Relaxed structures: MgO

Films of MgO with (110) faces were cut to different thicknesses. Each has the bulk's composition, and bare surfaces. The in-plane lattice was held at the bulk's, and all atoms relaxed.

The (110) surface of MgO (F-43m), 4.9 Å film, relaxed in PBE (VASP):
6
Lattice="4.6074 0 0 0 3.2579 0 0 0 16.2617" pbc="T T F"
O 1.236 0 6.547
Mg 2.184 1.629 6.646
Mg 0.027 0 8.131
O 3.5 1.629 8.131
Mg 2.184 1.629 9.616
O 1.236 0 9.715

The (110) surface of MgO (F-43m), 6.5 Å film, relaxed in PBE (VASP):
8
Lattice="4.6074 0 0 0 3.2579 0 0 0 17.8926" pbc="T T F"
O 1.235 0 6.551
Mg 2.175 1.629 6.674
Mg 0.016 0 8.089
O 3.486 1.629 8.131
O 1.183 0 9.762
Mg 2.319 1.629 9.804
Mg 4.478 0 11.218
O 3.538 1.629 11.342

The (110) surface of MgO (F-43m), 8.2 Å film, relaxed in PBE (VASP):
10
Lattice="4.6074 0 0 0 3.2579 0 0 0 19.5234" pbc="T T F"
O 1.229 0 6.552
Mg 2.17 1.629 6.666
Mg 0.015 0 8.102
O 3.484 1.629 8.125
O 1.163 0 9.762
Mg 2.321 1.629 9.762
Mg 0.015 0 11.421
O 3.484 1.629 11.399
Mg 2.17 1.629 12.857
O 1.229 0 12.971

The (110) surface of MgO (F-43m), 9.8 Å film, relaxed in PBE (VASP):
12
Lattice="4.6074 0 0 0 3.2579 0 0 0 21.1543" pbc="T T F"
O 1.226 0 6.552
Mg 2.167 1.629 6.669
Mg 0.01 0 8.099
O 3.481 1.629 8.128
O 1.164 0 9.757
Mg 2.319 1.629 9.774
Mg 0.015 0 11.381
O 3.468 1.629 11.397
O 1.177 0 13.026
Mg 2.314 1.629 13.056
Mg 4.47 0 14.485
O 3.53 1.629 14.602
